LaRhGe (C2/m)

The starting structure is a calculated one from the Alexandria database (agm002068765).

We optimised the atoms and lattice with plane-wave r2SCAN in our DFT code, keeping the symmetry. We then ran the hybrid HSE06 (our DFT code) on the result. For comparison we relaxed it with PBEsol (our DFT code) and the machine-learned potential PET-OMat-S.

Computing times, on virtual CPUs of a shared AMD EPYC server
Method | k-points | One run
r2SCAN (our DFT code) | 9×9×7 | 1.8 min on 1 CPU
r2SCAN (VASP) | 9×9×7 | not given
PBEsol (our DFT code) | 9×9×7 | 67 s on 1 CPU
r2SCAN+SOC (our DFT code) | 9×9×7 | 2.1 min on 2 CPUs
TM (VASP) | 9×9×7 | not given
HSE06 (our DFT code) | 9×9×7 | 2 min on 8 CPUs
PET-OMat-S | n/a | under 1 s on 1 CPU
PBEsol+DMFT (w2dynamics) | 8×6×8 | not given
One run is the wall time to compute the 6-atom cell from scratch, at fixed geometry with those k-points, plus any analysis of its bands, orbitals and charges, which differs between methods. DMFT's k-points and times are for primitive cells, which can have fewer atoms, and one run covers its bands and all the iterations of its loop.

HSE06 tends to make a metal's bands too wide and its moments too large, so a GGA is often nearer to measurement. The density of states is a broadened average over interpolated bands, and can be 20% or more from the value at the Fermi level itself.

The crystal is monoclinic (C2/m). Its primitive cell in fractional coordinates:
a, b, c = 6.171, 6.171, 5.366 Å; α, β, γ = 101.4°, 101.4°, 42.08°
Ge 0.3973 0.3973 0.1844
Ge 0.6027 0.6027 0.8156
Rh 0.1954 0.1954 0.8505
Rh 0.8046 0.8046 0.1495
La 0.1178 0.1178 0.3131
La 0.8822 0.8822 0.6869

At 0 K, PBEsol finds no imaginary vibration at the zone centre.

Property | r2SCAN | HSE06 | PBEsol | PET-OMat-S
Formation energy (eV/atom) | −0.936 | n/a | −0.866 | −0.868
Volume per atom (Å³) | 22.30 | n/a | 21.39 | 22.50
Bulk modulus (GPa) | n/a | n/a | 82 | 75
Density of states at E_F (states/eV per atom) | 0.45 | 0.37 | 0.46 | n/a
Shear modulus (GPa) | n/a | n/a | 35 | 28
Debye temperature from elasticity (K) | n/a | n/a | 249 | 225
Highest phonon at Γ (cm⁻¹) | n/a | n/a | 267 | 254

It has no band gap in r2SCAN. It has none in HSE06 either. Dynamical mean-field theory (PBEsol+DMFT in w2dynamics; U = 4.5 eV and J = 0.67 eV on Rh d; no 4f states) describes the paramagnet at 600 K. Such results depend on U and J. The paramagnet is a Fermi liquid. It has a mass enhancement of 1.0 and no large unscreened d moment.